Relaxed structures: GaAl3As3Sb

One point defect at a time was put into GaAl3As3Sb: As-on-Ga antisite; F interstitial. The perfect cell has 32 atoms. Its lattice was held, and the atoms relaxed.

A neutral As-on-Ga antisite in GaAl3As3Sb (Pmm2), 32-atom cell, relaxed in r2SCAN (VASP):
{"group": "Fmm2", "cell": {"a": 8.213, "b": 16.419, "c": 23.187}, "sites": [["Al", "4a", 0, 0, 0.2576], ["Al", "4a", 0, 0, 0.7564], ["Al", "8c", 0, 0.2499, 0.2585], ["Al", "16e", 0.2492, 0.1267, 0.6178], ["Al", "16e", 0.2499, 0.1255, 0.8769], ["As", "4a", 0, 0, 0.9985], ["As", "8b", 0.25, 0.25, 0.4366], ["As", "8c", 0, 0.1241, 0.5578], ["As", "8c", 0, 0.1241, 0.8174], ["As", "8c", 0, 0.1251, 0.3176], ["As", "8c", 0, 0.1352, 0.0602], ["As", "8d", 0.2397, 0, 0.4347], ["Ga", "4a", 0, 0, 0.4985], ["Ga", "8c", 0, 0.2464, 0.4964], ["Sb", "8b", 0.25, 0.25, 0.189], ["Sb", "8d", 0.2486, 0, 0.1866]]}

A neutral As-on-Ga antisite in GaAl3As3Sb (Pmm2), 32-atom cell, relaxed in PBEsol (GPAW):
{"group": "Fmm2", "cell": {"a": 8.218, "b": 16.428, "c": 23.17}, "sites": [["Al", "4a", 0, 0, 0.2574], ["Al", "4a", 0, 0, 0.7559], ["Al", "8c", 0, 0.2499, 0.2582], ["Al", "16e", 0.2494, 0.1267, 0.6183], ["Al", "16e", 0.2495, 0.1254, 0.8767], ["As", "4a", 0, 0, 0.9986], ["As", "8b", 0.25, 0.25, 0.4364], ["As", "8c", 0, 0.1241, 0.817], ["As", "8c", 0, 0.1242, 0.5583], ["As", "8c", 0, 0.125, 0.3176], ["As", "8c", 0, 0.134, 0.0601], ["As", "8d", 0.241, 0, 0.435], ["Ga", "4a", 0, 0, 0.4986], ["Ga", "8c", 0, 0.2465, 0.4964], ["Sb", "8b", 0.25, 0.25, 0.189], ["Sb", "8d", 0.2484, 0, 0.1867]]}

A neutral F interstitial in GaAl3As3Sb (Pmm2), 32-atom cell, relaxed in r2SCAN (VASP):
{"group": "Fmm2", "cell": {"a": 8.213, "b": 16.419, "c": 23.187}, "sites": [["Al", "8b", 0.25, 0.25, 0.2533], ["Al", "8c", 0, 0.1024, 0.6076], ["Al", "8c", 0, 0.1262, 0.3773], ["Al", "8c", 0, 0.1268, 0.8741], ["Al", "8c", 0, 0.1294, 0.1154], ["Al", "8d", 0.2397, 0, 0.2606], ["As", "4a", 0, 0, 0.4349], ["As", "4a", 0, 0, 0.9307], ["As", "8c", 0, 0.2495, 0.9358], ["As", "16e", 0.2433, 0.1255, 0.0543], ["As", "16e", 0.2457, 0.1279, 0.3163], ["F", "4a", 0, 0, 0.5722], ["Ga", "8b", 0.25, 0.25, 0.4955], ["Ga", "8d", 0.2432, 0, 0.9932], ["Sb", "4a", 0, 0, 0.1852], ["Sb", "4a", 0, 0, 0.6986], ["Sb", "8c", 0, 0.2383, 0.6815]]}

A neutral F interstitial in GaAl3As3Sb (Pmm2), 32-atom cell, relaxed in PBEsol (GPAW):
{"group": "Fmm2", "cell": {"a": 8.218, "b": 16.428, "c": 23.17}, "sites": [["Al", "8b", 0.25, 0.25, 0.2524], ["Al", "8c", 0, 0.1028, 0.6083], ["Al", "8c", 0, 0.1261, 0.3771], ["Al", "8c", 0, 0.1268, 0.8738], ["Al", "8c", 0, 0.1299, 0.1164], ["Al", "8d", 0.2392, 0, 0.2603], ["As", "4a", 0, 0, 0.435], ["As", "4a", 0, 0, 0.9306], ["As", "8c", 0, 0.2494, 0.9357], ["As", "16e", 0.243, 0.1255, 0.0549], ["As", "16e", 0.2455, 0.1281, 0.3159], ["F", "4a", 0, 0, 0.5707], ["Ga", "8b", 0.25, 0.25, 0.4957], ["Ga", "8d", 0.2434, 0, 0.9936], ["Sb", "4a", 0, 0, 0.185], ["Sb", "4a", 0, 0, 0.6985], ["Sb", "8c", 0, 0.2374, 0.6814]]}
